Relaxed structures: In2O3

Biaxial strain was applied to In2O3 in the (001) plane. Positive strain is tensile. The atoms and the rest of the lattice relaxed, so that the only stress is the imposed one.

In2O3 (Pbcn), relaxed in r2SCAN (VASP):
{"group": "Pbcn", "cell": {"a": 7.991, "b": 5.527, "c": 5.622}, "sites": [["In", "8d", 0.1147, 0.2475, 0.5288], ["O", "4c", 0, 0.0427, 0.25], ["O", "8d", 0.1508, 0.3903, 0.8954]]}

In2O3 (Pbcn), +0.5% biaxial strain in the (001) plane, relaxed in r2SCAN (VASP):
{"group": "Pbcn", "cell": {"a": 8.031, "b": 5.555, "c": 5.597}, "sites": [["In", "8d", 0.1146, 0.2478, 0.5281], ["O", "4c", 0, 0.042, 0.25], ["O", "8d", 0.1509, 0.3902, 0.8959]]}

In2O3 (Pbcn), +0.5% biaxial strain in the (001) plane, relaxed in PBE (VASP):
{"group": "Pbcn", "cell": {"a": 8.127, "b": 5.621, "c": 5.66}, "sites": [["In", "8d", 0.1145, 0.2479, 0.5275], ["O", "4c", 0, 0.0411, 0.25], ["O", "8d", 0.1507, 0.39, 0.8963]]}

In2O3 (Pbcn), +1% biaxial strain in the (001) plane, relaxed in r2SCAN (VASP):
{"group": "Pbcn", "cell": {"a": 8.071, "b": 5.582, "c": 5.572}, "sites": [["In", "8d", 0.1146, 0.248, 0.5273], ["O", "4c", 0, 0.0414, 0.25], ["O", "8d", 0.1509, 0.3901, 0.8964]]}

In2O3 (Pbcn), +1% biaxial strain in the (001) plane, relaxed in PBE (VASP):
{"group": "Pbcn", "cell": {"a": 8.167, "b": 5.649, "c": 5.636}, "sites": [["In", "8d", 0.1145, 0.2481, 0.5268], ["O", "4c", 0, 0.0406, 0.25], ["O", "8d", 0.1508, 0.3899, 0.8966]]}

In2O3 (Pbcn), +1.5% biaxial strain in the (001) plane, relaxed in r2SCAN (VASP):
{"group": "Pbcn", "cell": {"a": 8.111, "b": 5.61, "c": 5.548}, "sites": [["In", "8d", 0.1146, 0.2481, 0.5267], ["O", "4c", 0, 0.0409, 0.25], ["O", "8d", 0.151, 0.39, 0.8969]]}

In2O3 (Pbcn), +1.5% biaxial strain in the (001) plane, relaxed in PBE (VASP):
{"group": "Pbcn", "cell": {"a": 8.208, "b": 5.677, "c": 5.611}, "sites": [["In", "8d", 0.1146, 0.2483, 0.5262], ["O", "4c", 0, 0.0402, 0.25], ["O", "8d", 0.1509, 0.3898, 0.897]]}

In2O3 (Pbcn), +1.5% biaxial strain in the (001) plane, other dimensions held, relaxed in r2SCAN (VASP):
{"group": "Pbcn", "cell": {"a": 8.111, "b": 5.61, "c": 5.622}, "sites": [["In", "8d", 0.1142, 0.248, 0.5272], ["O", "4c", 0, 0.0412, 0.25], ["O", "8d", 0.151, 0.3902, 0.8963]]}

In2O3 (Pbcn), +1.5% biaxial strain in the (001) plane, other dimensions held, relaxed in PBE (VASP):
{"group": "Pbcn", "cell": {"a": 8.208, "b": 5.677, "c": 5.685}, "sites": [["In", "8d", 0.1141, 0.2481, 0.5268], ["O", "4c", 0, 0.0405, 0.25], ["O", "8d", 0.1509, 0.39, 0.8965]]}
